Relaxed structures: Pb6SnSe2Te5

The amount of As in Pb6SnSe2Te5 was varied, by putting it in place of one Te atom (site 1 of 5) in cells of 70, 28 and 14 atoms. In each cell the atoms and the lattice relaxed.

Pb6SnSe2Te5 (I4mm), relaxed in PBEsol:
{"group": "I4mm", "cell": {"a": 4.488, "c": 44.233}, "sites": [["Pb", "2a", 0, 0, 0.0683], ["Pb", "2a", 0, 0, 0.2135], ["Pb", "2a", 0, 0, 0.3589], ["Pb", "2a", 0, 0, 0.639], ["Pb", "2a", 0, 0, 0.7858], ["Pb", "2a", 0, 0, 0.9324], ["Se", "2a", 0, 0, 0.0009], ["Se", "2a", 0, 0, 0.5691], ["Sn", "2a", 0, 0, 0.5029], ["Te", "2a", 0, 0, 0.1407], ["Te", "2a", 0, 0, 0.2859], ["Te", "2a", 0, 0, 0.4315], ["Te", "2a", 0, 0, 0.7123], ["Te", "2a", 0, 0, 0.8587]]}

Pb6SnSe2Te5 (I4mm), relaxed in r2SCAN+rVV10:
{"group": "I4mm", "cell": {"a": 4.521, "c": 44.566}, "sites": [["Pb", "2a", 0, 0, 0.0683], ["Pb", "2a", 0, 0, 0.2137], ["Pb", "2a", 0, 0, 0.3592], ["Pb", "2a", 0, 0, 0.6398], ["Pb", "2a", 0, 0, 0.7864], ["Pb", "2a", 0, 0, 0.9329], ["Se", "2a", 0, 0, 0.0008], ["Se", "2a", 0, 0, 0.5684], ["Sn", "2a", 0, 0, 0.5034], ["Te", "2a", 0, 0, 0.1402], ["Te", "2a", 0, 0, 0.2854], ["Te", "2a", 0, 0, 0.431], ["Te", "2a", 0, 0, 0.7119], ["Te", "2a", 0, 0, 0.8584]]}

As substituting for Te (site 1 of 5) in Pb6SnSe2Te5 (I4mm), 4% As, relaxed in r2SCAN (doubtful: the cells may differ in a second way, such as a distortion that only some of them made, so their differences needn't come from the stated change):
{"group": "I4", "cell": {"a": 10.21, "c": 44.559}, "sites": [["As", "2a", 0, 0, 0.7406], ["Pb", "2a", 0, 0, 0.2393], ["Pb", "2a", 0, 0, 0.3852], ["Pb", "2a", 0, 0, 0.5312], ["Pb", "2a", 0, 0, 0.6752], ["Pb", "2a", 0, 0, 0.809], ["Pb", "2a", 0, 0, 0.958], ["Pb", "8c", 0.0922, 0.6993, 0.1691], ["Pb", "8c", 0.0989, 0.7213, 0.7398], ["Pb", "8c", 0.0989, 0.6992, 0.3131], ["Pb", "8c", 0.1001, 0.7014, 0.8858], ["Pb", "8c", 0.1006, 0.6998, 0.4596], ["Pb", "8c", 0.1015, 0.7017, 0.0331], ["Se", "2a", 0, 0, 0.1688], ["Se", "2a", 0, 0, 0.6014], ["Se", "8c", 0.1032, 0.7028, 0.6684], ["Se", "8c", 0.1169, 0.7199, 0.101], ["Sn", "2a", 0, 0, 0.1029], ["Sn", "8c", 0.1183, 0.7245, 0.6046], ["Te", "2a", 0, 0, 0.03], ["Te", "2a", 0, 0, 0.3118], ["Te", "2a", 0, 0, 0.458], ["Te", "2a", 0, 0, 0.8842], ["Te", "8c", 0.0964, 0.6977, 0.2402], ["Te", "8c", 0.0994, 0.6994, 0.531], ["Te", "8c", 0.0997, 0.6998, 0.3854], ["Te", "8c", 0.1003, 0.7001, 0.9582], ["Te", "8c", 0.1004, 0.7005, 0.8118]]}

As substituting for Te (site 1 of 5) in Pb6SnSe2Te5 (I4mm), 4% As, relaxed in PBEsol (doubtful: the cells may differ in a second way, such as a distortion that only some of them made, so their differences needn't come from the stated change):
{"group": "I4", "cell": {"a": 10.055, "c": 43.904}, "sites": [["As", "2a", 0, 0, 0.7404], ["Pb", "2a", 0, 0, 0.2388], ["Pb", "2a", 0, 0, 0.3852], ["Pb", "2a", 0, 0, 0.5319], ["Pb", "2a", 0, 0, 0.6736], ["Pb", "2a", 0, 0, 0.8081], ["Pb", "2a", 0, 0, 0.9571], ["Pb", "8c", 0.0947, 0.699, 0.1691], ["Pb", "8c", 0.0991, 0.7203, 0.739], ["Pb", "8c", 0.0991, 0.6993, 0.3131], ["Pb", "8c", 0.0999, 0.701, 0.0323], ["Pb", "8c", 0.1, 0.7014, 0.8852], ["Pb", "8c", 0.1006, 0.7001, 0.4592], ["Se", "2a", 0, 0, 0.1693], ["Se", "2a", 0, 0, 0.6016], ["Se", "8c", 0.102, 0.7013, 0.6692], ["Se", "8c", 0.1075, 0.7113, 0.1009], ["Sn", "2a", 0, 0, 0.1024], ["Sn", "8c", 0.1179, 0.7162, 0.6036], ["Te", "2a", 0, 0, 0.0303], ["Te", "2a", 0, 0, 0.3123], ["Te", "2a", 0, 0, 0.4585], ["Te", "2a", 0, 0, 0.8841], ["Te", "8c", 0.0944, 0.6967, 0.241], ["Te", "8c", 0.0997, 0.6998, 0.3862], ["Te", "8c", 0.0997, 0.6999, 0.5319], ["Te", "8c", 0.1, 0.6999, 0.9585], ["Te", "8c", 0.1004, 0.7002, 0.8123]]}

As substituting for Te (site 1 of 5) in Pb6SnSe2Te5 (I4mm), 10% As, spin-polarized, relaxed in r2SCAN:
28
Lattice="-4.5147 4.5147 0 -4.5148 -4.5148 0 2.2574 2.2574 22.3805" pbc="T T T"
Pb -4.515 0 2.869
Pb 0 0 2.977
Te -2.257 -2.257 3.094
Te -2.257 2.257 3.124
Pb -2.257 -2.257 6.254
Te -4.515 0 6.348
Te 0 0 6.347
Pb -2.257 2.257 6.393
Pb -4.515 0 9.534
Te -2.257 -2.257 9.605
Pb 0 0 9.556
Te -2.257 2.257 9.674
Pb -2.257 -2.257 12.789
Te -4.515 0 12.915
Te 0 0 12.906
Pb -2.257 2.257 13.166
Te -2.257 -2.257 16.106
Pb -4.515 0 16.113
Pb 0 0 16.097
As -2.257 2.257 16.14
Pb -2.257 2.257 19.097
Pb -2.257 -2.257 19.306
Se -4.515 0 19.345
Se 0 0 19.343
Sn -4.515 0 22.197
Sn 0 0 22.166
Se -2.257 -2.257 22.334
Se -2.257 2.257 22.297

As substituting for Te (site 1 of 5) in Pb6SnSe2Te5 (I4mm), 10% As, spin-polarized, relaxed in PBEsol:
28
Lattice="-4.4559 4.4559 0 -4.4552 -4.4552 0 2.2276 2.2276 22.0225" pbc="T T T"
Pb -4.456 0 2.887
Te -2.228 -2.228 2.994
Pb 0 0 2.972
Te -2.228 2.228 3.035
Pb -2.228 -2.228 6.179
Te -4.456 0 6.189
Te 0 0 6.214
Pb -2.228 2.228 6.336
Te -2.228 -2.228 9.395
Pb -4.456 0 9.414
Pb 0 0 9.436
Te -2.228 2.228 9.522
Pb -2.228 -2.228 12.582
Te -4.456 0 12.659
Te 0 0 12.666
Pb -2.228 2.228 12.941
Te -2.228 -2.228 15.788
Pb -4.456 0 15.926
Pb 0 0 15.902
As -2.228 2.228 15.865
Pb -2.228 2.228 18.846
Pb -2.228 -2.228 18.994
Se -4.456 0 18.975
Se 0 0 18.975
Sn -4.456 0 21.906
Sn 0 0 21.862
Se -2.228 2.228 21.929
Se -2.228 -2.228 21.968

As substituting for Te (site 1 of 5) in Pb6SnSe2Te5 (I4mm), 20% As, spin-polarized, relaxed in r2SCAN:
14
Lattice="0 -4.4724 0 -4.4724 0 0 2.2362 -2.2362 -22.3319" pbc="T T T"
Pb -2.236 -2.236 -19.418
Te 0 -4.472 -19.309
Te -2.236 -2.236 -16.067
Pb 0 -4.472 -15.953
Pb -2.236 -2.236 -12.806
Te 0 -4.472 -12.736
Te -2.236 -2.236 -9.502
Pb 0 -4.472 -9.123
As 0 -4.472 -6.24
Pb -2.236 -2.236 -6.205
Pb 0 -4.472 -3.216
Se -2.236 -2.236 -3.131
Sn -2.236 -2.236 -0.172
Se 0 -4.472 -0.112

As substituting for Te (site 1 of 5) in Pb6SnSe2Te5 (I4mm), 20% As, spin-polarized, relaxed in PBEsol:
14
Lattice="0 -4.4148 0 -4.4148 0 0 2.2074 -2.2074 -22.0016" pbc="T T T"
Pb -2.207 -2.207 -19.123
Te 0 -4.415 -18.979
Te -2.207 -2.207 -15.842
Pb 0 -4.415 -15.698
Pb -2.207 -2.207 -12.636
Te 0 -4.415 -12.491
Te -2.207 -2.207 -9.383
Pb 0 -4.415 -9.037
As 0 -4.415 -6.163
Pb -2.207 -2.207 -6.134
Pb 0 -4.415 -3.172
Se -2.207 -2.207 -3.083
Sn -2.207 -2.207 -0.158
Se 0 -4.415 -0.11

As substituting for Te (site 1 of 5) in Pb6SnSe2Te5 (I4mm), 20% As, spin-polarized, relaxed in r2SCAN+rVV10:
14
Lattice="0 -4.4439 0 -4.4439 0 0 2.2219 -2.2219 -22.1627" pbc="T T T"
Pb -2.222 -2.222 -19.262
Te 0 -4.444 -19.139
Te -2.222 -2.222 -15.944
Pb 0 -4.444 -15.83
Pb -2.222 -2.222 -12.709
Te 0 -4.444 -12.612
Te -2.222 -2.222 -9.438
Pb 0 -4.444 -9.082
As 0 -4.444 -6.201
Pb -2.222 -2.222 -6.172
Pb 0 -4.444 -3.203
Se -2.222 -2.222 -3.105
Sn -2.222 -2.222 -0.172
Se 0 -4.444 -0.108
